Relaxed structures: K2PdCl4

In K2PdCl4, one Pd atom in 4 was replaced by Sb or Bi. All runs used one cell of 28 atoms, in which the atoms and the lattice relaxed.

K2PdCl4 (P4/mmm), relaxed in LDA (SIESTA):
{"group": "P4/mmm", "cell": {"a": 6.803, "c": 3.943}, "sites": [["Cl", "4j", 0.2381, 0.2381, 0], ["K", "2e", 0, 0.5, 0.5], ["Pd", "1a", 0, 0, 0]]}

Sb substituting for Pd in K2PdCl4 (P4/mmm), 1 in 4, spin-polarized, relaxed in PBEsol (VASP):
{"group": "I4/mmm", "cell": {"a": 10.047, "c": 16.107}, "sites": [["Cl", "8i", 0, 0.262, 0], ["Cl", "8j", 0, 0.2277, 0.5], ["Cl", "16n", 0, 0.2284, 0.2453], ["K", "16m", 0.2452, 0.2452, 0.3751], ["Pd", "2b", 0, 0, 0.5], ["Pd", "4e", 0, 0, 0.2432], ["Sb", "2a", 0, 0, 0]]}

Sb substituting for Pd in K2PdCl4 (P4/mmm), 1 in 4, spin-polarized, relaxed in LDA (SIESTA):
{"group": "I4/mmm", "cell": {"a": 9.801, "c": 15.456}, "sites": [["Cl", "8i", 0, 0.2697, 0], ["Cl", "8j", 0, 0.2331, 0.5], ["Cl", "16n", 0, 0.2341, 0.2446], ["K", "16m", 0.2449, 0.2449, 0.375], ["Pd", "2b", 0, 0, 0.5], ["Pd", "4e", 0, 0, 0.2414], ["Sb", "2a", 0, 0, 0]]}

Bi substituting for Pd in K2PdCl4 (P4/mmm), 1 in 4, relaxed in PBEsol (VASP):
{"group": "I4mm", "cell": {"a": 10.083, "c": 16.012}, "sites": [["Bi", "2a", 0, 0, 0.942], ["Cl", "8d", 0, 0.2272, 0.5077], ["Cl", "8d", 0, 0.2295, 0.2471], ["Cl", "8d", 0, 0.2385, 0.7645], ["Cl", "8d", 0, 0.2487, 0.9972], ["K", "8c", 0.2348, 0.2348, 0.3756], ["K", "8c", 0.246, 0.246, 0.6317], ["Pd", "2a", 0, 0, 0.247], ["Pd", "2a", 0, 0, 0.5081], ["Pd", "2a", 0, 0, 0.7725]]}

Bi substituting for Pd in K2PdCl4 (P4/mmm), 1 in 4, relaxed in LDA (SIESTA):
{"group": "I4mm", "cell": {"a": 9.808, "c": 15.489}, "sites": [["Bi", "2a", 0, 0, 0.9436], ["Cl", "8d", 0, 0.2334, 0.508], ["Cl", "8d", 0, 0.2362, 0.2473], ["Cl", "8d", 0, 0.2437, 0.7627], ["Cl", "8d", 0, 0.2576, 0.9989], ["K", "8c", 0.235, 0.235, 0.3761], ["K", "8c", 0.2465, 0.2465, 0.6315], ["Pd", "2a", 0, 0, 0.2471], ["Pd", "2a", 0, 0, 0.5087], ["Pd", "2a", 0, 0, 0.7677]]}
